Relaxed structures: Y2NiZn

In Y2NiZn, every Y atom was replaced by Sc, La or Lu. Each began in the structure of Y2NiZn, and the atoms and the lattice relaxed within its symmetry.

Y2NiZn (Fm-3m), relaxed in BLYP (VASP):
{"group": "Fm-3m", "cell": {"a": 7.055}, "sites": [["Ni", "4a", 0, 0, 0], ["Y", "8c", 0.25, 0.25, 0.25], ["Zn", "4b", 0, 0, 0.5]]}

Y2NiZn (Fm-3m), relaxed in SOGGA (VASP):
{"group": "Fm-3m", "cell": {"a": 6.835}, "sites": [["Ni", "4a", 0, 0, 0], ["Y", "8c", 0.25, 0.25, 0.25], ["Zn", "4b", 0, 0, 0.5]]}

Y2NiZn (Fm-3m), relaxed in r2SCAN+rVV10 (our DFT code):
{"group": "Fm-3m", "cell": {"a": 6.9}, "sites": [["Ni", "4a", 0, 0, 0], ["Y", "8c", 0.25, 0.25, 0.25], ["Zn", "4b", 0, 0, 0.5]]}

Y2NiZn (Fm-3m), relaxed in optB88-vdW (SIESTA):
{"group": "Fm-3m", "cell": {"a": 6.876}, "sites": [["Ni", "4a", 0, 0, 0], ["Y", "8c", 0.25, 0.25, 0.25], ["Zn", "4b", 0, 0, 0.5]]}

Sc2NiZn (Fm-3m), relaxed in PBEsol (our DFT code):
{"group": "Fm-3m", "cell": {"a": 6.423}, "sites": [["Ni", "4a", 0, 0, 0], ["Sc", "8c", 0.25, 0.25, 0.25], ["Zn", "4b", 0, 0, 0.5]]}

Sc2NiZn (Fm-3m), relaxed in BLYP (VASP):
{"group": "Fm-3m", "cell": {"a": 6.594}, "sites": [["Ni", "4a", 0, 0, 0], ["Sc", "8c", 0.25, 0.25, 0.25], ["Zn", "4b", 0, 0, 0.5]]}

Sc2NiZn (Fm-3m), relaxed in r2SCAN+rVV10 (our DFT code):
{"group": "Fm-3m", "cell": {"a": 6.453}, "sites": [["Ni", "4a", 0, 0, 0], ["Sc", "8c", 0.25, 0.25, 0.25], ["Zn", "4b", 0, 0, 0.5]]}

Sc2NiZn (Fm-3m), relaxed in optB88-vdW (SIESTA):
{"group": "Fm-3m", "cell": {"a": 6.444}, "sites": [["Ni", "4a", 0, 0, 0], ["Sc", "8c", 0.25, 0.25, 0.25], ["Zn", "4b", 0, 0, 0.5]]}

La2NiZn (Fm-3m), unstable to distortion according to a learned potential, relaxed in PBEsol (our DFT code):
{"group": "Fm-3m", "cell": {"a": 7.186}, "sites": [["La", "8c", 0.25, 0.25, 0.25], ["Ni", "4a", 0, 0, 0], ["Zn", "4b", 0, 0, 0.5]]}

La2NiZn (Fm-3m), unstable to distortion according to a learned potential, relaxed in BLYP (VASP):
{"group": "Fm-3m", "cell": {"a": 7.48}, "sites": [["La", "8c", 0.25, 0.25, 0.25], ["Ni", "4a", 0, 0, 0], ["Zn", "4b", 0, 0, 0.5]]}

La2NiZn (Fm-3m), unstable to distortion according to a learned potential, relaxed in r2SCAN+rVV10 (our DFT code):
{"group": "Fm-3m", "cell": {"a": 7.257}, "sites": [["La", "8c", 0.25, 0.25, 0.25], ["Ni", "4a", 0, 0, 0], ["Zn", "4b", 0, 0, 0.5]]}

La2NiZn (Fm-3m), unstable to distortion according to a learned potential, relaxed in optB88-vdW (SIESTA):
{"group": "Fm-3m", "cell": {"a": 7.261}, "sites": [["La", "8c", 0.25, 0.25, 0.25], ["Ni", "4a", 0, 0, 0], ["Zn", "4b", 0, 0, 0.5]]}

Lu2NiZn (Fm-3m), relaxed in PBEsol (our DFT code):
{"group": "Fm-3m", "cell": {"a": 6.673}, "sites": [["Lu", "8c", 0.25, 0.25, 0.25], ["Ni", "4a", 0, 0, 0], ["Zn", "4b", 0, 0, 0.5]]}

Lu2NiZn (Fm-3m), relaxed in BLYP (VASP):
{"group": "Fm-3m", "cell": {"a": 6.888}, "sites": [["Lu", "8c", 0.25, 0.25, 0.25], ["Ni", "4a", 0, 0, 0], ["Zn", "4b", 0, 0, 0.5]]}

Lu2NiZn (Fm-3m), relaxed in SOGGA (VASP):
{"group": "Fm-3m", "cell": {"a": 6.668}, "sites": [["Lu", "8c", 0.25, 0.25, 0.25], ["Ni", "4a", 0, 0, 0], ["Zn", "4b", 0, 0, 0.5]]}

Lu2NiZn (Fm-3m), relaxed in r2SCAN+rVV10 (our DFT code):
{"group": "Fm-3m", "cell": {"a": 6.696}, "sites": [["Lu", "8c", 0.25, 0.25, 0.25], ["Ni", "4a", 0, 0, 0], ["Zn", "4b", 0, 0, 0.5]]}

Lu2NiZn (Fm-3m), relaxed in optB88-vdW (SIESTA):
{"group": "Fm-3m", "cell": {"a": 6.699}, "sites": [["Lu", "8c", 0.25, 0.25, 0.25], ["Ni", "4a", 0, 0, 0], ["Zn", "4b", 0, 0, 0.5]]}

La2NiZn (Fm-3m), held on the lattice of Y2NiZn, spin-polarized, relaxed in r2SCAN (our DFT code):
{"group": "Fm-3m", "cell": {"a": 6.93}, "sites": [["La", "8c", 0.25, 0.25, 0.25], ["Ni", "4a", 0, 0, 0], ["Zn", "4b", 0, 0, 0.5]]}

La2NiZn (Fm-3m), held on the lattice of Y2NiZn, spin-polarized, relaxed in PBEsol (our DFT code):
{"group": "Fm-3m", "cell": {"a": 6.852}, "sites": [["La", "8c", 0.25, 0.25, 0.25], ["Ni", "4a", 0, 0, 0], ["Zn", "4b", 0, 0, 0.5]]}

La2NiZn (Fm-3m), held on the lattice of Y2NiZn, spin-polarized, relaxed in BLYP (VASP):
{"group": "Fm-3m", "cell": {"a": 7.055}, "sites": [["La", "8c", 0.25, 0.25, 0.25], ["Ni", "4a", 0, 0, 0], ["Zn", "4b", 0, 0, 0.5]]}

La2NiZn (Fm-3m), held on the lattice of Y2NiZn, spin-polarized, relaxed in r2SCAN+rVV10 (our DFT code):
{"group": "Fm-3m", "cell": {"a": 6.9}, "sites": [["La", "8c", 0.25, 0.25, 0.25], ["Ni", "4a", 0, 0, 0], ["Zn", "4b", 0, 0, 0.5]]}

La2NiZn (Fm-3m), held on the lattice of Y2NiZn, spin-polarized, relaxed in optB88-vdW (SIESTA):
{"group": "Fm-3m", "cell": {"a": 6.876}, "sites": [["La", "8c", 0.25, 0.25, 0.25], ["Ni", "4a", 0, 0, 0], ["Zn", "4b", 0, 0, 0.5]]}
